Relaxed structures: GeSiN2O

In GeSiN2O, one Si atom in 6 was replaced by B, Al or Ga. All runs used one cell of 30 atoms, in which the atoms and the lattice relaxed.

B substituting for Si in GeSiN2O (P21), 1 in 6, spin-polarized, relaxed in PBEsol:
30
Lattice="5.3226 4.9451 -0.0268 2.3953 -4.9438 -4.7831 -2.9286 4.9479 -4.7627" pbc="T T T"
O 0.246 1.144 -8.456
N 3.415 3.17 -8.092
Ge 3.862 6.278 -8.047
N 3.632 0.692 -6.402
Ge 3.266 3.808 -6.384
N 3.653 5.581 -6.372
Ge 3.349 -1.094 -6.332
O 1.631 3.423 -5.859
O 1.736 -1.524 -5.753
N 4.591 -1.858 -5.171
N 4.464 3.001 -5.236
N -0.916 3.037 -5.129
Si 4.252 1.308 -4.917
Si -1.072 6.334 -4.87
Si 4.217 6.291 -4.903
Si 0.577 -1.138 -4.669
B 5.911 -1.108 -4.679
Si 0.568 3.809 -4.69
N 5.69 0.434 -4.459
N 0.37 0.556 -4.43
N 0.365 5.495 -4.435
O 3.181 0.982 -3.721
O 3.161 5.945 -3.709
Ge 1.499 6.351 -3.29
N 1.008 -1.845 -3.156
Ge 1.522 1.341 -3.239
N 1.148 3.122 -3.208
N 1.246 0.675 -1.562
Ge 0.785 -1.105 -1.486
O 4.486 3.499 -0.931

Al substituting for Si in GeSiN2O (P21), 1 in 6, spin-polarized, relaxed in PBEsol:
30
Lattice="5.4051 5.0228 -0.0184 2.4424 -5.0406 -4.8661 -2.9787 5.0224 -4.8184" pbc="T T T"
O 0.182 0.937 -8.659
Ge 3.962 6.407 -8.142
N 3.533 3.114 -8.028
N 3.778 5.674 -6.462
Ge 3.318 -1.168 -6.407
N 3.801 0.607 -6.444
Ge 3.364 3.891 -6.398
O 1.62 -1.396 -5.974
O 1.717 3.581 -5.842
N 4.452 -2.034 -5.276
N -0.846 3.052 -5.244
N 4.52 3.078 -5.214
Si 4.284 1.376 -4.951
Si 4.276 6.396 -4.96
Si -1.151 6.35 -4.933
Al 6.022 -1.159 -4.835
Si 0.591 -1.137 -4.733
Si 0.583 3.88 -4.71
N 5.74 0.628 -4.456
N 0.311 0.546 -4.411
N 0.319 5.567 -4.402
O 3.132 1.046 -3.848
O 3.147 6.084 -3.824
N 1.25 -1.835 -3.293
Ge 1.497 1.374 -3.264
N 1.088 3.153 -3.217
Ge 1.5 6.393 -3.247
Ge 0.956 -1.168 -1.607
N 1.349 0.614 -1.615
O 4.743 3.457 -1.166

Ga substituting for Si in GeSiN2O (P21), 1 in 6, spin-polarized, relaxed in PBEsol:
30
Lattice="5.4047 5.0283 -0.0164 2.4463 -5.0524 -4.8736 -2.9794 5.0268 -4.816" pbc="T T T"
O 0.184 0.892 -8.661
Ge 3.987 6.424 -8.134
N 3.586 3.103 -8.005
N 3.783 5.682 -6.461
Ge 3.313 -1.177 -6.41
N 3.813 0.597 -6.439
Ge 3.367 3.9 -6.391
O 1.606 -1.379 -5.996
O 1.716 3.587 -5.842
N 4.412 -2.057 -5.267
N -0.855 3.055 -5.237
N 4.52 3.086 -5.201
Si 4.276 1.385 -4.95
Si 4.276 6.401 -4.953
Si -1.155 6.344 -4.924
Ga 6.021 -1.156 -4.841
Si 0.601 -1.134 -4.735
Si 0.58 3.883 -4.707
N 5.747 0.668 -4.452
N 0.314 0.547 -4.407
N 0.321 5.571 -4.394
O 3.127 1.045 -3.851
O 3.148 6.06 -3.824
N 1.293 -1.827 -3.306
Ge 1.495 1.377 -3.255
N 1.084 3.156 -3.214
Ge 1.508 6.388 -3.238
Ge 0.951 -1.175 -1.617
N 1.347 0.609 -1.611
O 4.717 3.413 -1.29
